Relaxed structures: Mg8YAg4

In Mg8YAg4, one Mg atom in 16 (12-fold site) was replaced by Li, Zn or Cd. All runs used one cell of 26 atoms, in which the atoms and the lattice relaxed.

Li substituting for Mg (12-fold site) in Mg8YAg4 (C2/m), 1 in 16, relaxed in r2SCAN:
26
Lattice="4.8484 4.8603 2.7933 4.8484 -4.8603 2.7933 4.8925 -4.8603 -8.4558" pbc="T T T"
Y 4.907 -4.86 -8.431
Mg 6.975 -4.86 -5.653
Mg 4.886 -2.774 -5.644
Ag 7.308 -7.293 -4.249
Ag 7.308 -2.428 -4.249
Y 4.894 -4.86 -2.861
Mg 11.284 -4.86 -2.912
Mg 9.734 -2.086 -2.851
Mg 8.218 -4.86 -2.833
Mg 4.87 -1.533 -2.812
Mg 7.644 0 -2.842
Ag 7.29 -2.428 -1.428
Ag 7.29 2.428 -1.428
Mg 6.975 -4.86 -0.022
Mg 9.718 -3.327 -0.019
Mg 4.816 -2.872 -0.018
Mg 3.351 0 0.006
Mg 6.399 0 0.001
Ag 7.271 -2.423 1.385
Ag 7.271 2.423 1.385
Mg 9.665 -1.988 2.775
Mg 4.863 -1.528 2.774
Li 7.555 0 2.778
Mg 4.863 1.528 2.774
Ag 7.271 -2.42 4.18
Ag 7.271 2.42 4.18

Li substituting for Mg (12-fold site) in Mg8YAg4 (C2/m), 1 in 16, relaxed in PBEsol:
26
Lattice="4.8163 4.8282 2.7797 4.8164 -4.8283 2.7797 4.8518 -4.8283 -8.4" pbc="T T T"
Y 4.87 -4.828 -8.369
Mg 6.919 -4.828 -5.614
Mg 4.847 -2.759 -5.605
Ag 7.256 -7.245 -4.218
Ag 7.255 -2.412 -4.218
Mg 11.222 -4.828 -2.893
Y 4.858 -4.828 -2.843
Mg 8.146 -4.828 -2.813
Mg 9.663 -2.07 -2.825
Mg 4.834 -1.537 -2.788
Mg 7.59 0 -2.817
Ag 7.235 -2.413 -1.414
Ag 7.235 2.413 -1.414
Mg 6.931 -4.828 -0.018
Mg 9.65 -3.291 -0.008
Mg 4.776 -2.879 -0.015
Mg 3.317 0 0.005
Mg 6.369 0 0.017
Ag 7.219 -2.409 1.381
Ag 7.219 2.409 1.381
Mg 9.593 -1.95 2.765
Mg 4.835 -1.529 2.759
Li 7.494 0 2.766
Mg 4.835 1.529 2.759
Ag 7.224 -2.406 4.161
Ag 7.224 2.406 4.161

Zn substituting for Mg (12-fold site) in Mg8YAg4 (C2/m), 1 in 16, relaxed in r2SCAN:
26
Lattice="4.8448 4.8384 2.7818 4.8448 -4.8384 2.7818 4.894 -4.8384 -8.4303" pbc="T T T"
Mg 6.974 -4.838 -5.647
Mg 4.878 -2.781 -5.627
Ag 7.311 -2.409 -4.246
Mg 11.255 -4.838 -2.962
Mg 8.192 -4.838 -2.828
Mg 9.723 -2.057 -2.845
Mg 4.868 -1.528 -2.818
Mg 7.619 0 -2.834
Ag 12.156 -2.43 -1.464
Ag 7.272 -2.416 -1.43
Mg 6.98 -4.838 -0.017
Mg 9.713 -3.31 -0.036
Mg 4.821 -2.85 -0.023
Mg 3.327 0 0.001
Y 9.675 0 0.003
Mg 6.381 0 0.057
Ag 7.268 -2.397 1.376
Ag 12.117 -2.423 1.352
Ag 7.268 2.397 1.376
Mg 9.666 -1.988 2.759
Mg 4.9 -1.503 2.775
Zn 7.678 0 2.771
Mg 4.9 1.503 2.775
Ag 7.283 -2.395 4.17
Ag 7.283 2.395 4.17
Y 9.646 0 5.518

Zn substituting for Mg (12-fold site) in Mg8YAg4 (C2/m), 1 in 16, relaxed in PBEsol:
26
Lattice="4.8146 4.806 2.7687 4.8146 -4.8061 2.7688 4.8561 -4.8059 -8.3778" pbc="T T T"
Mg 6.92 -4.806 -5.612
Mg 4.843 -2.766 -5.591
Ag 7.261 -2.392 -4.217
Mg 11.188 -4.806 -2.934
Mg 8.12 -4.806 -2.81
Mg 9.657 -2.04 -2.822
Mg 4.834 -1.531 -2.798
Mg 7.568 0 -2.811
Ag 7.224 -2.399 -1.416
Ag 12.075 -2.414 -1.448
Mg 6.933 -4.806 -0.013
Mg 9.649 -3.275 -0.03
Mg 4.793 -2.835 -0.019
Mg 3.289 0 0.002
Y 9.608 0 0.015
Mg 6.35 0 0.062
Ag 7.225 -2.378 1.373
Ag 12.039 -2.407 1.353
Ag 7.225 2.378 1.373
Mg 9.607 -1.971 2.75
Mg 4.867 -1.506 2.762
Zn 7.63 0 2.76
Mg 4.867 1.505 2.762
Ag 7.24 -2.374 4.151
Ag 7.24 2.374 4.151
Y 9.581 0 5.487

Cd substituting for Mg (12-fold site) in Mg8YAg4 (C2/m), 1 in 16, relaxed in r2SCAN:
26
Lattice="4.8556 4.8802 2.7933 4.8556 -4.8802 2.7933 4.9012 -4.8802 -8.4585" pbc="T T T"
Ag 7.323 -7.27 -7.057
Ag 7.323 -2.49 -7.057
Mg 6.976 -4.88 -5.64
Mg 4.883 -2.801 -5.64
Ag 7.324 -7.327 -4.253
Ag 7.324 -2.433 -4.253
Mg 11.289 -4.88 -2.924
Mg 8.22 -4.88 -2.833
Mg 9.739 -2.079 -2.846
Mg 4.876 -1.537 -2.838
Mg 7.648 0 -2.843
Ag 2.408 -2.389 -1.416
Ag 7.292 -2.437 -1.436
Mg 6.959 -4.88 -0.04
Mg 9.732 -3.343 -0.044
Mg 4.843 -2.804 -0.028
Mg 3.345 0 -0.003
Mg 6.407 0 0.018
Y 9.722 0 -0.024
Ag 7.264 -2.491 1.377
Ag 12.147 -2.443 1.357
Mg 9.698 -2.076 2.766
Mg 4.893 -1.526 2.798
Cd 7.703 0 2.782
Mg 4.893 1.526 2.798
Y 9.709 0 5.57

Cd substituting for Mg (12-fold site) in Mg8YAg4 (C2/m), 1 in 16, relaxed in PBEsol:
26
Lattice="4.8224 4.8475 2.7798 4.8225 -4.8476 2.7799 4.8606 -4.8474 -8.4052" pbc="T T T"
Ag 7.268 -7.225 -7.01
Ag 7.268 -2.47 -7.01
Mg 6.92 -4.847 -5.604
Mg 4.845 -2.786 -5.603
Ag 7.269 -7.278 -4.223
Ag 7.269 -2.417 -4.223
Mg 11.221 -4.847 -2.902
Mg 8.146 -4.847 -2.814
Mg 9.667 -2.061 -2.823
Mg 4.838 -1.541 -2.818
Mg 7.591 0 -2.82
Ag 2.391 -2.375 -1.406
Ag 7.237 -2.42 -1.422
Mg 6.905 -4.848 -0.037
Mg 9.66 -3.307 -0.038
Mg 4.807 -2.79 -0.024
Mg 3.308 0 -0.003
Mg 6.377 0 0.029
Y 9.65 0 -0.015
Ag 7.213 -2.472 1.374
Ag 12.06 -2.427 1.357
Mg 9.629 -2.058 2.756
Mg 4.861 -1.528 2.785
Cd 7.652 0 2.771
Mg 4.861 1.528 2.785
Y 9.642 0 5.54
